Relaxed structures: LaGa3

In LaGa3, one Ga atom in 18 was replaced by Si or Pb. All runs used one cell of 24 atoms, in which the atoms and the lattice relaxed.

LaGa3 (P63/mmc), relaxed in r2SCAN+SOC:
{"group": "P6_3/mmc", "cell": {"a": 6.645, "c": 4.522}, "sites": [["Ga", "6h", 0.1373, 0.2746, 0.75], ["La", "2c", "1/3", "2/3", 0.25]]}

LaGa3 (P63/mmc), relaxed in HSE06:
{"group": "P6_3/mmc", "cell": {"a": 6.631, "c": 4.554}, "sites": [["Ga", "6h", 0.1387, 0.2774, 0.75], ["La", "2c", "1/3", "2/3", 0.25]]}

LaGa3 (P63/mmc), relaxed in HSE12s:
{"group": "P6_3/mmc", "cell": {"a": 6.643, "c": 4.56}, "sites": [["Ga", "6h", 0.1384, 0.2768, 0.75], ["La", "2c", "1/3", "2/3", 0.25]]}

Si substituting for Ga in LaGa3 (P63/mmc), 1 in 18, relaxed in r2SCAN:
24
Lattice="3.3127 -5.7365 4.5207 3.3127 5.7365 4.5207 -6.6243 0 4.5199" pbc="T T T"
Ga -0.009 -1.593 3.397
Ga -1.38 0.791 3.416
Ga 1.349 0.768 3.412
Ga -1.371 -0.8 5.647
La 3.323 1.935 5.611
Ga 3.306 -4.158 5.675
La 0 -3.848 5.651
Ga -5.264 -0.784 5.666
Ga 1.372 -0.8 5.654
Ga 0 1.586 5.651
La -3.322 1.935 5.69
Ga 1.948 4.945 5.668
Ga -1.951 -4.962 7.915
La -3.312 -1.929 7.91
La 3.342 -1.914 7.909
Ga 0.01 -1.593 7.904
Ga -1.348 0.768 7.889
Ga 1.381 0.791 7.886
Ga 5.264 0.775 7.906
La -0.028 3.823 7.913
Si -3.312 4.263 7.91
Ga 0.008 1.579 10.146
Ga -1.359 -0.784 10.155
Ga 1.365 -0.792 10.153

Si substituting for Ga in LaGa3 (P63/mmc), 1 in 18, relaxed in PBEsol:
24
Lattice="3.2601 -5.6505 4.4999 3.2601 5.6505 4.4999 -6.5195 0 4.4993" pbc="T T T"
Ga -0.011 -1.604 3.381
Ga -1.393 0.798 3.4
Ga 1.352 0.77 3.395
Ga 3.252 -4.065 5.646
La 0 -3.788 5.625
Ga -5.151 -0.789 5.639
Ga -1.381 -0.806 5.619
Ga 1.382 -0.806 5.63
Ga 0 1.591 5.625
La 3.271 1.909 5.579
Ga 1.888 4.855 5.643
La -3.271 1.909 5.67
Ga 1.394 0.798 7.849
Ga -1.89 -4.867 7.881
La -3.259 -1.9 7.874
La 3.293 -1.887 7.874
Ga 0.011 -1.604 7.869
Ga -1.351 0.77 7.855
Ga 5.151 0.784 7.868
La -0.032 3.763 7.875
Si -3.259 4.171 7.874
Ga -1.368 -0.789 10.11
Ga 1.373 -0.795 10.106
Ga 0.009 1.585 10.103

Si substituting for Ga in LaGa3 (P63/mmc), 1 in 18, relaxed in r2SCAN+SOC:
24
Lattice="3.3132 -5.7377 4.5187 3.3132 5.7377 4.5187 -6.6259 0 4.5183" pbc="T T T"
Ga -0.008 -1.594 3.396
Ga -1.381 0.792 3.414
Ga 1.349 0.768 3.41
La 0 -3.849 5.648
Ga -1.372 -0.801 5.644
Ga 0 1.583 5.648
La 3.324 1.936 5.608
Ga 3.307 -4.159 5.674
Ga -5.264 -0.785 5.663
Ga 1.373 -0.801 5.652
La -3.323 1.936 5.688
Ga 1.951 4.947 5.667
Ga -1.951 -4.963 7.912
La -3.313 -1.93 7.907
La 3.343 -1.914 7.908
Ga 0.009 -1.594 7.901
Ga -1.349 0.768 7.886
Ga 1.382 0.792 7.882
Ga 5.265 0.775 7.903
La -0.029 3.824 7.907
Si -3.313 4.265 7.907
Ga 1.363 -0.791 10.148
Ga 0.007 1.579 10.141
Ga -1.361 -0.785 10.152

Si substituting for Ga in LaGa3 (P63/mmc), 1 in 18, relaxed in HSE06:
24
Lattice="3.3038 -5.7215 4.5533 3.3038 5.7215 4.5533 -6.6047 0 4.5511" pbc="T T T"
Ga -0.01 -1.607 3.418
Ga -1.394 0.797 3.44
Ga 1.352 0.769 3.437
La 3.316 1.933 5.642
Ga 3.295 -4.133 5.715
La 0.001 -3.838 5.691
Ga -5.237 -0.788 5.704
Ga -1.379 -0.805 5.685
Ga 1.381 -0.805 5.696
Ga 0.001 1.596 5.691
La -3.313 1.933 5.739
Ga 1.929 4.925 5.708
Ga -1.349 0.769 7.944
Ga 1.396 0.797 7.941
Ga -1.929 -4.94 7.972
La -3.301 -1.924 7.966
La 3.337 -1.91 7.966
Ga 0.012 -1.607 7.963
Ga 5.235 0.781 7.962
La -0.031 3.811 7.969
Si -3.301 4.243 7.966
Ga -1.366 -0.788 10.229
Ga 1.377 -0.796 10.226
Ga 0.011 1.589 10.22

Si substituting for Ga in LaGa3 (P63/mmc), 1 in 18, relaxed in HSE12s:
24
Lattice="3.3098 -5.7326 4.5589 3.3098 5.7326 4.5589 -6.6162 0 4.5564" pbc="T T T"
Ga -0.01 -1.607 3.422
Ga -1.394 0.797 3.445
Ga 1.352 0.768 3.441
La 3.322 1.937 5.648
Ga 3.301 -4.144 5.721
La 0.001 -3.845 5.698
Ga -5.249 -0.788 5.711
Ga -1.378 -0.805 5.692
Ga 1.381 -0.805 5.703
Ga 0.001 1.596 5.698
La -3.319 1.937 5.747
Ga 1.935 4.936 5.715
Ga -1.935 -4.952 7.982
La -3.307 -1.928 7.976
La 3.344 -1.914 7.975
Ga 0.013 -1.607 7.973
Ga -1.349 0.768 7.954
Ga 1.397 0.797 7.95
Ga 5.248 0.78 7.972
La -0.031 3.818 7.979
Si -3.307 4.255 7.976
Ga -1.364 -0.788 10.241
Ga 1.377 -0.796 10.239
Ga 0.011 1.588 10.233

Pb substituting for Ga in LaGa3 (P63/mmc), 1 in 18, relaxed in r2SCAN:
24
Lattice="3.3484 -5.7606 4.583 3.3484 5.7606 4.583 -6.6947 0 4.5814" pbc="T T T"
Ga -1.342 0.803 3.445
Ga 0.011 -1.593 3.453
Ga 1.387 0.801 3.468
La -3.346 1.851 5.631
Ga 3.364 -4.171 5.734
La 0.001 -3.85 5.728
Ga -1.362 -0.785 5.724
Ga 1.363 -0.785 5.732
Ga 0.001 1.613 5.728
Ga -5.288 -0.757 5.814
La 3.348 1.851 5.825
Ga 1.949 5.006 5.814
Ga -1.963 -4.935 7.995
La -3.346 -1.919 8.019
La 3.316 -1.905 8.005
Ga -0.009 -1.593 8.003
Ga -1.386 0.801 7.988
Ga 1.343 0.803 8.011
Ga 5.313 0.825 8.044
La 0.034 3.856 8.034
Pb -3.346 4.006 8.019
Ga -1.404 -0.757 10.224
Ga 1.401 -0.755 10.226
Ga -0.014 1.59 10.306

Pb substituting for Ga in LaGa3 (P63/mmc), 1 in 18, relaxed in PBEsol:
24
Lattice="3.2961 -5.669 4.5645 3.2961 5.669 4.5645 -6.5889 0 4.5621" pbc="T T T"
Ga 0.012 -1.599 3.436
Ga -1.348 0.805 3.426
Ga 1.396 0.806 3.449
La -3.291 1.824 5.612
Ga 3.312 -4.074 5.708
La 0.001 -3.787 5.705
Ga -1.368 -0.791 5.702
Ga 1.371 -0.791 5.707
Ga 0.001 1.62 5.705
Ga -5.173 -0.768 5.783
La 3.294 1.824 5.798
Ga 1.882 4.904 5.782
Ga -1.9 -4.837 7.962
La -3.293 -1.889 7.986
La 3.265 -1.875 7.971
Ga -0.009 -1.599 7.973
Ga -1.394 0.806 7.96
Ga 1.35 0.805 7.984
Ga 5.199 0.832 8.012
La 0.034 3.794 8.003
Pb -3.293 3.928 7.986
Ga -1.413 -0.768 10.188
Ga 1.416 -0.765 10.192
Ga -0.014 1.594 10.266

Pb substituting for Ga in LaGa3 (P63/mmc), 1 in 18, relaxed in r2SCAN+SOC:
24
Lattice="3.3469 -5.7613 4.5801 3.3469 5.7613 4.5801 -6.6923 0 4.5789" pbc="T T T"
Ga 0.01 -1.595 3.45
Ga -1.344 0.804 3.446
Ga 1.385 0.798 3.468
La -3.346 1.853 5.633
Ga 3.362 -4.172 5.731
La 0.001 -3.85 5.725
Ga -1.362 -0.787 5.72
Ga 1.364 -0.787 5.73
Ga 0.001 1.612 5.725
Ga -5.286 -0.755 5.811
La 3.347 1.853 5.816
Ga 1.948 5.008 5.812
Ga -1.961 -4.935 7.991
La -3.345 -1.921 8.014
La 3.318 -1.906 8.001
Ga -0.009 -1.595 7.999
Ga -1.383 0.798 7.981
Ga 1.346 0.804 8.003
Ga 5.309 0.827 8.038
La 0.03 3.856 8.028
Pb -3.345 4.009 8.014
Ga -1.405 -0.755 10.218
Ga 1.401 -0.753 10.217
Ga -0.014 1.589 10.298

Pb substituting for Ga in LaGa3 (P63/mmc), 1 in 18, relaxed in HSE06:
24
Lattice="3.3418 -5.7439 4.6122 3.3418 5.7439 4.6122 -6.6816 0 4.6107" pbc="T T T"
Ga 0.011 -1.605 3.472
Ga -1.352 0.806 3.467
Ga 1.395 0.804 3.488
La -3.339 1.848 5.674
Ga 3.357 -4.144 5.77
La 0.001 -3.84 5.765
Ga -5.267 -0.766 5.843
Ga -1.37 -0.79 5.761
Ga 1.372 -0.79 5.768
Ga 0.001 1.625 5.765
Ga 1.932 4.979 5.844
La 3.34 1.848 5.855
Ga -1.945 -4.914 8.049
Ga -1.394 0.804 8.041
La -3.34 -1.911 8.07
La 3.311 -1.898 8.056
Ga -0.009 -1.605 8.057
Ga 1.354 0.806 8.063
Ga 5.289 0.83 8.093
La 0.032 3.846 8.086
Pb -3.34 3.996 8.07
Ga -1.412 -0.766 10.296
Ga 1.412 -0.765 10.297
Ga -0.013 1.6 10.371

Pb substituting for Ga in LaGa3 (P63/mmc), 1 in 18, relaxed in HSE12s:
24
Lattice="3.3476 -5.7543 4.6177 3.3476 5.7543 4.6177 -6.6933 0 4.6163" pbc="T T T"
Ga 0.011 -1.604 3.476
Ga -1.352 0.806 3.471
Ga 1.395 0.804 3.492
La -3.344 1.852 5.683
Ga 3.362 -4.155 5.777
La 0.001 -3.847 5.772
Ga -1.37 -0.79 5.768
Ga 1.371 -0.79 5.775
Ga 0.001 1.623 5.772
Ga -5.28 -0.766 5.85
La 3.346 1.852 5.86
Ga 1.938 4.989 5.851
Ga -1.951 -4.924 8.059
La -3.346 -1.914 8.08
La 3.318 -1.901 8.065
Ga -0.009 -1.604 8.067
Ga -1.393 0.804 8.051
Ga 1.354 0.806 8.072
Ga 5.301 0.83 8.102
La 0.032 3.853 8.095
Pb -3.346 4.008 8.08
Ga -1.412 -0.766 10.309
Ga 1.411 -0.765 10.31
Ga -0.013 1.599 10.383
